Relaxed structures: Hf

Films of Hf with (10-10) faces were cut to different thicknesses. Each has the bulk's composition, and bare surfaces. The in-plane lattice was held at the bulk's, and all atoms relaxed.

The (10-10) surface of Hf (P63/mmc), 5.5 Å film, relaxed in r2SCAN (VASP):
4
Lattice="3.1946 0 0 0 5.0308 0 0 0 16.6447" pbc="T T F"
Hf 1.597 3.773 6.622
Hf 0 1.258 7.473
Hf 0 3.773 9.171
Hf 1.597 1.258 10.023

The (10-10) surface of Hf (P63/mmc), 10.9 Å film, relaxed in r2SCAN (VASP):
8
Lattice="3.1946 0 0 0 5.0308 0 0 0 22.1118" pbc="T T F"
Hf 1.597 3.773 6.548
Hf 0 1.258 7.413
Hf 0 3.773 9.211
Hf 1.597 1.258 10.136
Hf 1.597 3.773 11.976
Hf 0 1.258 12.901
Hf 0 3.773 14.699
Hf 1.597 1.258 15.564

The (10-10) surface of Hf (P63/mmc), 16.4 Å film, relaxed in r2SCAN (VASP):
12
Lattice="3.1946 0 0 0 5.0308 0 0 0 27.5789" pbc="T T F"
Hf 1.597 3.773 6.515
Hf 0 1.258 7.384
Hf 0 3.773 9.171
Hf 1.597 1.258 10.1
Hf 1.597 3.773 11.939
Hf 0 1.258 12.865
Hf 0 3.773 14.714
Hf 1.597 1.258 15.64
Hf 1.597 3.773 17.479
Hf 0 1.258 18.408
Hf 0 3.773 20.195
Hf 1.597 1.258 21.063

The (10-10) surface of Hf (P63/mmc), 16.4 Å film, relaxed in PBEsol (VASP):
12
Lattice="3.1564 0 0 0 4.9928 0 0 0 27.5789" pbc="T T F"
Hf 1.578 3.745 6.607
Hf 0 1.248 7.469
Hf 0 3.745 9.202
Hf 1.578 1.248 10.156
Hf 1.578 3.745 11.953
Hf 0 1.248 12.881
Hf 0 3.745 14.698
Hf 1.578 1.248 15.626
Hf 1.578 3.745 17.423
Hf 0 1.248 18.377
Hf 0 3.745 20.11
Hf 1.578 1.248 20.972

The (10-10) surface of Hf (P63/mmc), 21.9 Å film, relaxed in r2SCAN (VASP):
16
Lattice="3.1946 0 0 0 5.0308 0 0 0 33.0459" pbc="T T F"
Hf 1.597 3.773 6.489
Hf 0 1.258 7.352
Hf 0 3.773 9.141
Hf 1.597 1.258 10.064
Hf 1.597 3.773 11.909
Hf 0 1.258 12.831
Hf 0 3.773 14.678
Hf 1.597 1.258 15.603
Hf 1.597 3.773 17.443
Hf 0 1.258 18.367
Hf 0 3.773 20.214
Hf 1.597 1.258 21.137
Hf 1.597 3.773 22.982
Hf 0 1.258 23.905
Hf 0 3.773 25.693
Hf 1.597 1.258 26.557

The (10-10) surface of Hf (P63/mmc), 21.9 Å film, relaxed in PBEsol (VASP):
16
Lattice="3.1564 0 0 0 4.9928 0 0 0 33.0459" pbc="T T F"
Hf 1.578 3.745 6.61
Hf 0 1.248 7.468
Hf 0 3.745 9.203
Hf 1.578 1.248 10.152
Hf 1.578 3.745 11.96
Hf 0 1.248 12.881
Hf 0 3.745 14.696
Hf 1.578 1.248 15.621
Hf 1.578 3.745 17.425
Hf 0 1.248 18.349
Hf 0 3.745 20.165
Hf 1.578 1.248 21.086
Hf 1.578 3.745 22.894
Hf 0 1.248 23.843
Hf 0 3.745 25.578
Hf 1.578 1.248 26.436
